Magnetic moments of ErNiO3 (Pnma)

The starting structure is Materials Project mp-18983.

Method
VASP relaxed the atoms and the lattice in PBE+U, with PBE PAW potentials (O, Ni_pv, Er_3), a 520 eV cutoff, Gaussian smearing of 0.05 eV, U = 6.2 eV on Ni d and 4×3×5 k-points along the computed cell's own vectors. r2SCAN was run once at that geometry, with no U, from the same starting spins. The spins are collinear and spin–orbit coupling is left out, so no moment has an orbital part. An atom's moment is the part within a sphere round it, so the atoms' moments needn't add up to the cell's. In a test, such moments on V to Ni lay typically 0.2 to 0.4 μB from measured ordered moments. In a test, a search of spin orders like the one below ended with antiparallel spins for three in four known antiferromagnets, and with parallel ones for seven in eight ferromagnets.

Computing times, on virtual CPUs of a shared Intel Xeon server
Method | k-points | Work | Runs | Total CPU time
PBE+U (VASP) | 4×3×5 | 1 cell of 20 atoms, relaxed | 10 | 8 h
r2SCAN (VASP) | 4×3×5 | 1 cell of 20 atoms, fixed geometry | 1 | 38 min
A total includes any relaxation, mostly from another method's geometry, and further runs for band edges, spin states, other properties or references, whose cells and meshes can differ.

The 4f electrons of Er are frozen in the core, as in Er³⁺, so no computed moment includes theirs. By Hund's rules the free ion has 9 μB, from spin and orbit together, and a crystal's field can lower that. In a metal, r2SCAN tends to overstate moments. The PBE+U formation energy is against the pure elements, each relaxed by the same method but with no U on Ni. It includes the fitted corrections of Wang et al. (2021) that the Materials Project uses: −0.687 eV for each O and −2.541 eV for each Ni. In a test on known compounds, such values lay typically 0.05 eV per atom from measured enthalpies, and over 0.18 in one case of ten. It doesn't show whether the crystal is stable against other compounds.

Structure
The crystal is orthorhombic (Pnma). Its 20-atom cell in JSON:
{"lattice_angstrom": [[5.6355, 0.0, 0.0], [0.0, 7.3951, 0.0], [0.0, 0.0, 5.1701]], "species": ["O", "O", "O", "O", "O", "O", "O", "O", "O", "O", "O", "O", "Ni", "Ni", "Ni", "Ni", "Er", "Er", "Er", "Er"], "fractional": [[0.312, 0.4454, 0.6948], [0.812, 0.0546, 0.8052], [0.688, 0.5546, 0.3052], [0.188, 0.9454, 0.1948], [0.188, 0.5546, 0.1948], [0.688, 0.9454, 0.3052], [0.812, 0.4454, 0.8052], [0.312, 0.0546, 0.6948], [0.4651, 0.25, 0.1123], [0.9651, 0.25, 0.3877], [0.5349, 0.75, 0.8877], [0.0349, 0.75, 0.6123], [0.5, 0.0, 0.0], [0.0, 0.5, 0.5], [0.5, 0.5, 0.0], [0.0, 0.0, 0.5], [0.4172, 0.75, 0.4767], [0.9172, 0.75, 0.0233], [0.5828, 0.25, 0.5233], [0.0828, 0.25, 0.9767]]}

Spin moments in μB, without the 4f electrons of Er, in the same order of atoms:
PBE+U: −0.10 −0.10 −0.10 −0.10 −0.10 −0.10 −0.10 −0.10 −0.12 −0.12 −0.12 −0.12 1.36 1.36 1.36 1.36 0.01 0.01 0.01 0.01
r2SCAN: 0.01 0.01 0.01 0.01 0.01 0.01 0.01 0.01 −0.01 −0.01 −0.01 −0.01 0.98 0.98 0.98 0.98 0.01 0.01 0.01 0.01

Results
Net spin moment of the 20-atom cell, without the 4f electrons of Er: PBE+U gives 4.00 μB, r2SCAN gives 4.00 μB
Formation energy: PBE+U gives −2.533 eV/atom
Volume: PBE+U gives 10.77 Å³ per atom

In PBE+U the state given has parallel spins, and no gap or one of under 0.1 eV. Its spins started with sizes of 1 μB on Ni. The crystal was first relaxed from a start with parallel spins, and two other patterns of signs were then tried at that geometry. The first state is the one given. The nearest other had antiparallel spins that cancel, and lay 47 meV per atom of Ni above it. An order that wasn't tried may lie lower. The relaxation kept the symmetry of the atoms and their starting spins. Any distortions of under 0.02 Å were then averaged out.